Computed properties of KBaBi (F-43m)

KBaBi was derived from KBaSb (F-43m) by replacing Sb by Bi.

How was it computed?
HSE06: hybrid DFT (our DFT code), gave the structure
r2SCAN: meta-GGA DFT (our DFT code), relaxed for itself
RPA@r2SCAN: random-phase approximation (VASP), at the HSE06 geometry

Computing times, on virtual CPUs of a shared AMD EPYC server
Method | k-points | One run
HSE06 (our DFT code) | 6×6×6 | 50 s on 2 CPUs
HSE06 (VASP) | 3×3×3 | not given
r2SCAN (our DFT code) | 6×6×6 | 22 s on 1 CPU
LAK (VASP) | 6×6×6 | not given
CAM-B3LYP (our DFT code) | 3×3×3 | 32 s on 1 CPU
RPA@r2SCAN (VASP) | n/a | not given
One run is the wall time to compute the 3-atom cell from scratch, at fixed geometry with those k-points, plus any analysis of its bands, orbitals and charges, which differs between methods. Semilocal runs correct the energies, forces and stresses of HSE06 (VASP) and CAM-B3LYP (our DFT code) for a coarse k-mesh, and a single run's time leaves them out. The RPA's time for a cell covers about twenty starts of its program, on the primitive cell and several k-meshes, which count as one run.

Spin-orbit coupling is left out of the properties listed below, though the crystal holds Bi. The RPA's numerical error is about 5 meV per atom in a crystal with a clear gap and 15 in one without, or at times three times that, so it doesn't resolve smaller differences.

Where are the atoms?
data_KBaBi
_symmetry_space_group_name_H-M 'F-43m'
_symmetry_Int_Tables_number 216
_cell_length_a 8.372
_cell_length_b 8.372
_cell_length_c 8.372
_cell_angle_alpha 90
_cell_angle_beta 90
_cell_angle_gamma 90
loop_
_atom_site_label
_atom_site_fract_x
_atom_site_fract_y
_atom_site_fract_z
K1 0 0 0
Bi1 0.25 0.25 0.25
Ba1 0 0 0.5

What is known of its stability?
At 0 K, PBEsol in our DFT code finds no imaginary vibration at the zone centre.

What does the calculation predict?
Property | Method and value
Band gap (eV) | HSE06 gives 1.23, r2SCAN gives 1.12
Formation energy (eV/atom) | HSE06 gives −0.820, r2SCAN gives −0.886, RPA@r2SCAN gives −0.825
Volume per atom (Å³) | HSE06 gives 48.90, r2SCAN gives 48.91
Bulk modulus (GPa) | HSE06 gives 18, r2SCAN gives 19

In HSE06 the gap is indirect; the conduction edge is mainly Bi s. CAM-B3LYP typically makes a semiconductor's gap 2.5 eV too wide. The hybrid CAM-B3LYP in our DFT code disagrees on the band gap, giving 3.53 eV. All-electron PBEsol in the program FLEUR disagrees on the band gap, giving 0.66 eV. The cohesive energies that follow leave out zero-point motion and spin-orbit coupling. Auxiliary-field quantum Monte Carlo (AFQMC, in our DFT code with VASP) gives a cohesive energy of 2.64 ± 0.10 eV/atom at the HSE06 geometry, while PBEsol gives 2.67, r2SCAN gives 2.61, Hartree-Fock gives 1.43 and the RPA on Hartree-Fock's orbitals gives 2.37.